Orthorhombic Sr2CuS2O from first principles

Sr2CuS2O was built from Sr2CuO3 (Immm) by replacing 66.7% of the O by S in an ordered pattern.

r2SCAN: meta-GGA DFT (VASP), gave the structure
PBEsol: plane-wave DFT (VASP), relaxed for itself
MACE-MPA-0: machine-learned potential, relaxed for itself

Computing times, on virtual CPUs of a shared Intel Xeon server
Method | k-points | One run
r2SCAN (VASP) | 10×10×10 | not given
r2SCAN (GPAW) | 10×10×10 | 29 min on 8 CPUs
PBEsol (VASP) | 10×10×10 | not given
MS-PBEl (VASP) | 10×10×10 | not given
MACE-MPA-0 | n/a | under 1 s on 1 CPU
PBEsol+DMFT (w2dynamics) | 10×10×10 | not given
One run is the wall time to compute the 6-atom cell from scratch, at fixed geometry with those k-points, plus any analysis of its bands, orbitals and charges, which differs between methods. DMFT's k-points and times are for primitive cells, which can have fewer atoms, and one run covers its bands and all the iterations of its loop.

A machine-learned potential finds that this structure, once disturbed, distorts and gains at least 30 meV per atom. The formation energy's elemental references include the S8 molecule. The density of states is a broadened average over interpolated bands, and can be 20% or more from the value at the Fermi level itself.

Formation energy (eV/atom): r2SCAN gives −1.832, PBEsol gives −1.653, MACE-MPA-0 gives −1.633
Volume per atom (Å³): r2SCAN gives 20.43, PBEsol gives 19.76, MACE-MPA-0 gives 20.67
Bulk modulus (GPa): MACE-MPA-0 gives 61
Density of states within 0.4 eV of E_F (states/eV per atom): r2SCAN gives 0.16, PBEsol gives 0.21

It has no band gap in r2SCAN, and the states at the Fermi level are mainly Cu d, O p and S p. The hybrid HSE06 in the program VASP has no result, as it failed a test of convergence. Dynamical mean-field theory (PBEsol+DMFT in w2dynamics; U = 9.4 eV and J = 0.98 eV on Cu d; a static U of 8 eV on O p and 3 eV on S p) describes the paramagnet at 600 K. Such results depend on U and J, and some true Mott insulators stay metals. The paramagnet is a Fermi liquid. It has a mass enhancement of 1.0 and no large unscreened d moment.

At 0 K, MACE-MPA-0 finds it unstable, with imaginary vibration at the zone centre (down to 58i cm⁻¹).

The crystal is orthorhombic (Immm). Its primitive cell in POSCAR format:
Sr2CuS2O
1.0
-3.9085 0 0
0 4.3985 0
1.9542 -2.1993 -7.1294
O S Cu Sr
1 2 1 2
Direct
0 0.5 0
0.8446 0.8446 0.6892
0.1554 0.1554 0.3108
0 0 0
0.6297 0.6297 0.2594
0.3703 0.3703 0.7406